Relaxed structures: ScAs

In ScAs, every Sc atom was replaced by Y or La. Each began in the structure of ScAs, and the atoms and the lattice relaxed within its symmetry.

YAs (Fm-3m), held on the lattice of ScAs, relaxed in PBEsol (our DFT code):
{"group": "Fm-3m", "cell": {"a": 5.411}, "sites": [["As", "4b", 0, 0, 0.5], ["Y", "4a", 0, 0, 0]]}

YAs (Fm-3m), held on the lattice of ScAs, relaxed in PBE (VASP):
{"group": "Fm-3m", "cell": {"a": 5.489}, "sites": [["As", "4b", 0, 0, 0.5], ["Y", "4a", 0, 0, 0]]}

YAs (Fm-3m), held on the lattice of ScAs, relaxed in r2SCAN (our DFT code):
{"group": "Fm-3m", "cell": {"a": 5.475}, "sites": [["As", "4b", 0, 0, 0.5], ["Y", "4a", 0, 0, 0]]}
